Crystal record: Nb4Ru4C3N (I4mm)

This crystal was modelled from NbCrN (P4/nmm) by replacing Cr by Ru, then replacing 75% of the N by C in an ordered pattern.

r2SCAN: meta-GGA DFT (our DFT code), gave the structure
PBEsol: plane-wave DFT (our DFT code), relaxed for itself
PET-OMat-S: machine-learned potential, relaxed for itself

Computing times, on virtual CPUs of a shared AMD EPYC server
Method | k-points | One run
r2SCAN (our DFT code) | 7×7×7 | 93 s on 1 CPU
PBEsol (our DFT code) | 7×7×7 | 58 s on 1 CPU
r2SCAN+SOC (our DFT code) | 7×7×7 | 1.9 min on 2 CPUs
PET-OMat-S | n/a | under 1 s on 1 CPU
One run is the wall time to compute the 12-atom cell from scratch, at fixed geometry with those k-points, plus any analysis of its bands, orbitals and charges, which differs between methods.

A machine-learned potential finds that this structure, once disturbed, distorts and gains at least 13 meV per atom. The formation energy's elemental references include diamond-cubic C. The density of states is a broadened average over interpolated bands, and can be 20% or more from the value at the Fermi level itself.

{"space_group": "I4mm (No. 107)", "abc_angstrom": [4.348, 4.348, 15.47], "angles": [90, 90, 90], "sites": [["N", "2a", 0, 0, 0.9348], ["C", "2a", 0, 0, 0.4324], ["C", "4b", 0, 0.5, 0.0664], ["Ru", "2a", 0, 0, 0.803], ["Ru", "2a", 0, 0, 0.3024], ["Ru", "4b", 0, 0.5, 0.1972], ["Nb", "2a", 0, 0, 0.0807], ["Nb", "2a", 0, 0, 0.5742], ["Nb", "4b", 0, 0.5, 0.4226]]}

Formation energy (eV/atom): r2SCAN gives −0.462, PBEsol gives −0.431, PET-OMat-S gives −0.320
Volume per atom (Å³): r2SCAN gives 12.18, PBEsol gives 11.97, PET-OMat-S gives 12.43
Bulk modulus (GPa): r2SCAN gives 294, PBEsol gives 301
Density of states within 0.4 eV of E_F (states/eV per atom): r2SCAN gives 0.60, PBEsol gives 0.66

It has no band gap in r2SCAN, and the states at the Fermi level are mainly Ru d and Nb d. GAM in the program VASP disagrees on the formation energy, giving −0.046 eV/atom.

At 0 K, PBEsol finds no imaginary vibration at the zone centre, though PET-OMat-S finds it unstable, with imaginary vibration at the zone centre (down to 46i cm⁻¹).